Relaxed structures: ZnS

In ZnS, one Zn atom in 16 (site 1 of 2) was replaced by Ga or In. All runs used one cell of 32 atoms, in which the atoms and the lattice relaxed.

Ga substituting for Zn (site 1 of 2) in ZnS (P63mc), 1 in 16, spin-polarized, relaxed in r2SCAN:
{"group": "P3m1", "cell": {"a": 7.654, "c": 12.526}, "sites": [["Ga", "1a", 0, 0, 0.7488], ["S", "1a", 0, 0, 0.9453], ["S", "1b", "1/3", "2/3", 0.4346], ["S", "1c", "2/3", "1/3", 0.1873], ["S", "1c", "2/3", "1/3", 0.6877], ["S", "3d", 0.0001, 0.5001, 0.938], ["S", "3d", 0.1668, 0.3335, 0.1882], ["S", "3d", 0.1727, 0.3454, 0.6843], ["S", "3d", 0.3336, 0.1668, 0.4377], ["Zn", "1b", "1/3", "2/3", 0.2489], ["Zn", "1c", "2/3", "1/3", 0.0006], ["Zn", "1c", "2/3", "1/3", 0.5003], ["Zn", "3d", 0.1677, 0.3354, 0.4973], ["Zn", "3d", 0.1678, 0.3357, 0.0021], ["Zn", "3d", 0.3337, 0.1668, 0.2502], ["Zn", "3d", 0.5005, 0.001, 0.7511]]}

In substituting for Zn (site 1 of 2) in ZnS (P63mc), 1 in 16, spin-polarized, relaxed in r2SCAN:
{"group": "P3m1", "cell": {"a": 7.668, "c": 12.657}, "sites": [["In", "1a", 0, 0, 0.7608], ["S", "1a", 0, 0, 0.9693], ["S", "1b", "1/3", "2/3", 0.4333], ["S", "1c", "2/3", "1/3", 0.1846], ["S", "1c", "2/3", "1/3", 0.6873], ["S", "3d", 0.0013, 0.5007, 0.9362], ["S", "3d", 0.1683, 0.3366, 0.1905], ["S", "3d", 0.1772, 0.3543, 0.6777], ["S", "3d", 0.3349, 0.1674, 0.4356], ["Zn", "1b", "1/3", "2/3", 0.2515], ["Zn", "1c", "2/3", "1/3", 0.5004], ["Zn", "1c", "2/3", "1/3", 0.9987], ["Zn", "3d", 0.0007, 0.5003, 0.7492], ["Zn", "3d", 0.1678, 0.3356, 0.4935], ["Zn", "3d", 0.1709, 0.3418, 0.0061], ["Zn", "3d", 0.3346, 0.1673, 0.2492]]}
